Orthorhombic Cu2WP2Cl2 from first principles

The starting structure is that of Cu2WSe4 (I-42m), with Se replaced by equal parts of P and Cl in one ordered arrangement.

How was it computed?
r2SCAN+D3(BJ): meta-GGA DFT (our DFT code), gave the structure
PBE0: hybrid DFT (our DFT code), at the r2SCAN+D3(BJ) geometry
PBE+D3(BJ): plane-wave DFT (our DFT code), relaxed for itself

Computing times, on virtual CPUs of a shared Intel Xeon (Granite Rapids) server
Method | k-points | One run
r2SCAN+D3(BJ) (our DFT code) | 5×5×5 | 2.1 min on 1 CPU
r2SCAN+D3(BJ) (VASP) | 5×5×5 | not given
PBE+D3(BJ) (our DFT code) | 5×5×5 | 72 s on 1 CPU
r2SCAN+SOC (our DFT code) | 5×5×5 | 8.8 min on 1 CPU
PBE0 (our DFT code) | 3×3×3 | 3.7 min on 1 CPU
One run is the wall time to compute the 7-atom cell from scratch, at fixed geometry with those k-points, plus any analysis of its bands, orbitals and charges, which differs between methods.

The PBE0 k-mesh misses a band edge, which was reached by a step of 0.53 eV along the r2SCAN+D3(BJ) bands. Spin-orbit coupling is left out of the properties listed below, though the crystal holds W. The formation energy's elemental references include orthorhombic P.

Where are the atoms?
The crystal is orthorhombic (Fmm2). Its primitive cell in POSCAR format:
Cu2WP2Cl2
1.0
0 3.9732 5.128
3.7368 0 5.128
3.7368 3.9732 0
P Cl Cu W
2 2 2 1
Direct
0.9125 0.3451 0.6549
0.3451 0.9125 0.0875
0.1281 0.606 0.8719
0.606 0.1281 0.394
0.51 0.51 0.99
0.01 0.01 0.49
0.9882 0.9882 0.0118

What does the calculation predict?
Property | Method and value
Band gap (eV) | r2SCAN+D3(BJ) gives 0.35, PBE0 gives 1.65, PBE+D3(BJ) gives 0.21
Formation energy (eV/atom) | r2SCAN+D3(BJ) gives −0.165, PBE+D3(BJ) gives −0.049
Volume per atom (Å³) | r2SCAN+D3(BJ) gives 21.75, PBE+D3(BJ) gives 21.25
Bulk modulus (GPa) | PBE+D3(BJ) gives 26

In r2SCAN+D3(BJ) the gap is indirect; the conduction edge is mainly W d.

What is known of its stability?
At 0 K, PBE+D3(BJ) finds no imaginary vibration at the zone centre, though the machine-learned potential SevenNet-0+D3(BJ) finds a vibration that is very soft or unstable.